Computed properties of SrHgF4 (Cmcm)

SrHgF4 was derived from SrMgF4 (Cmcm) by replacing Mg by Hg.

HSE06: hybrid DFT (VASP), gave the structure
r2SCAN: meta-GGA DFT (VASP), relaxed for itself
PET-MAD-S 1.6: machine-learned potential, relaxed for itself
GLLB-SC: DFT with a model potential (GPAW), at the HSE06 geometry

Computing times, on virtual CPUs of a shared Intel Xeon server
Method | k-points | One run
HSE06 (VASP) | 3×3×2 | not given
r2SCAN (VASP) | 7×7×5 | not given
GLLB-SC (GPAW) | 7×7×5 | 14 min on 4 CPUs
PET-MAD-S 1.6 | n/a | under 1 s on 1 CPU
One run is the wall time to compute the 12-atom cell from scratch, at fixed geometry with those k-points, plus any analysis of its bands, orbitals and charges, which differs between methods. Semilocal runs correct the energies, forces and stresses of HSE06 (VASP) for a coarse k-mesh, and a single run's time leaves them out.

A machine-learned potential finds that this structure, once disturbed, distorts and gains at least 113 meV per atom. Spin-orbit coupling is left out of the properties listed below, though the crystal holds Hg. The HSE06 k-mesh is coarse, which can put its gap about 0.1 eV off.

Property | HSE06 | r2SCAN | PET-MAD-S 1.6 | GLLB-SC
Band gap (eV) | 3.42 | 2.09 | n/a | 4.04
Formation energy (eV/atom) | −2.675 | −2.784 | −2.802 | n/a
Volume per atom (Å³) | 18.72 | 18.27 | 18.07 | n/a
Harmonic-mean electron mass (m_e) | n/a | 0.537 | n/a | n/a

In HSE06 the valence edge is mainly F p and Hg d; the conduction edge is mainly Hg s.

At 0 K, PET-MAD-S 1.6 finds it unstable, with imaginary vibration at the zone centre (down to 94i cm⁻¹).

data_SrHgF4
_symmetry_space_group_name_H-M 'Cmcm'
_symmetry_Int_Tables_number 63
_cell_length_a 4.174
_cell_length_b 17.915
_cell_length_c 6.008
_cell_angle_alpha 90
_cell_angle_beta 90
_cell_angle_gamma 90
loop_
_atom_site_label
_atom_site_fract_x
_atom_site_fract_y
_atom_site_fract_z
F1 0 0 0
F2 0 0.3602 0.25
F3 0 0.1932 0.0222
Hg1 0 0.0899 0.75
Sr1 0 0.7041 0.25

Sr has 6 F at 2.46 to 2.50 Å; Hg has 6 F at 2.20 to 2.47 Å.